Relaxed structures: Cu2HgSnSe4

In Cu2HgSnSe4, every Sn atom was replaced by Ti or Pb. Each began in the structure of Cu2HgSnSe4, and the atoms and the lattice relaxed within its symmetry.

Cu2HgSnSe4 (I-42m), relaxed in optPBE-vdW (VASP):
{"group": "I-42m", "cell": {"a": 5.981, "c": 11.662}, "sites": [["Cu", "4d", 0, 0.5, 0.25], ["Hg", "2a", 0, 0, 0], ["Se", "8i", 0.2425, 0.2425, 0.6426], ["Sn", "2b", 0, 0, 0.5]]}

Cu2HgTiSe4 (I-42m), relaxed in r2SCAN (our DFT code):
{"group": "I-42m", "cell": {"a": 5.76, "c": 11.275}, "sites": [["Cu", "4d", 0, 0.5, 0.25], ["Hg", "2a", 0, 0, 0], ["Se", "8i", 0.2303, 0.2303, 0.6356], ["Ti", "2b", 0, 0, 0.5]]}

Cu2HgTiSe4 (I-42m), relaxed in PBEsol (our DFT code):
{"group": "I-42m", "cell": {"a": 5.69, "c": 11.24}, "sites": [["Cu", "4d", 0, 0.5, 0.25], ["Hg", "2a", 0, 0, 0], ["Se", "8i", 0.2309, 0.2309, 0.6367], ["Ti", "2b", 0, 0, 0.5]]}

Cu2HgTiSe4 (I-42m), relaxed in HSE06 (our DFT code):
{"group": "I-42m", "cell": {"a": 5.789, "c": 11.316}, "sites": [["Cu", "4d", 0, 0.5, 0.25], ["Hg", "2a", 0, 0, 0], ["Se", "8i", 0.2298, 0.2298, 0.6325], ["Ti", "2b", 0, 0, 0.5]]}

Cu2HgTiSe4 (I-42m), relaxed in LDA (CP2K):
{"group": "I-42m", "cell": {"a": 5.649, "c": 11.177}, "sites": [["Cu", "4d", 0, 0.5, 0.25], ["Hg", "2a", 0, 0, 0], ["Se", "8i", 0.2307, 0.2307, 0.6363], ["Ti", "2b", 0, 0, 0.5]]}

Cu2HgPbSe4 (I-42m), relaxed in PBEsol (our DFT code):
{"group": "I-42m", "cell": {"a": 5.849, "c": 11.656}, "sites": [["Cu", "4d", 0, 0.5, 0.25], ["Hg", "2a", 0, 0, 0], ["Pb", "2b", 0, 0, 0.5], ["Se", "8i", 0.2442, 0.2442, 0.148]]}

Cu2HgPbSe4 (I-42m), relaxed in optPBE-vdW (VASP):
{"group": "I-42m", "cell": {"a": 6.013, "c": 11.936}, "sites": [["Cu", "4d", 0, 0.5, 0.25], ["Hg", "2a", 0, 0, 0], ["Pb", "2b", 0, 0, 0.5], ["Se", "8i", 0.2455, 0.2455, 0.1477]]}

Cu2HgPbSe4 (I-42m), relaxed in r2SCAN+SOC (our DFT code):
{"group": "I-42m", "cell": {"a": 5.891, "c": 11.713}, "sites": [["Cu", "4d", 0, 0.5, 0.25], ["Hg", "2a", 0, 0, 0], ["Pb", "2b", 0, 0, 0.5], ["Se", "8i", 0.2458, 0.2458, 0.1463]]}

Cu2HgPbSe4 (I-42m), relaxed in HSE06 (our DFT code):
{"group": "I-42m", "cell": {"a": 5.933, "c": 11.636}, "sites": [["Cu", "4d", 0, 0.5, 0.25], ["Hg", "2a", 0, 0, 0], ["Pb", "2b", 0, 0, 0.5], ["Se", "8i", 0.2496, 0.2496, 0.6424]]}

Cu2HgPbSe4 (I-42m), relaxed in HISS (our DFT code):
{"group": "I-42m", "cell": {"a": 5.899, "c": 11.572}, "sites": [["Cu", "4d", 0, 0.5, 0.25], ["Hg", "2a", 0, 0, 0], ["Pb", "2b", 0, 0, 0.5], ["Se", "8i", 0.2485, 0.2485, 0.6406]]}

Cu2HgPbSe4 (I-42m), relaxed in LDA (CP2K):
{"group": "I-42m", "cell": {"a": 5.796, "c": 11.525}, "sites": [["Cu", "4d", 0, 0.5, 0.25], ["Hg", "2a", 0, 0, 0], ["Pb", "2b", 0, 0, 0.5], ["Se", "8i", 0.2474, 0.2474, 0.1462]]}
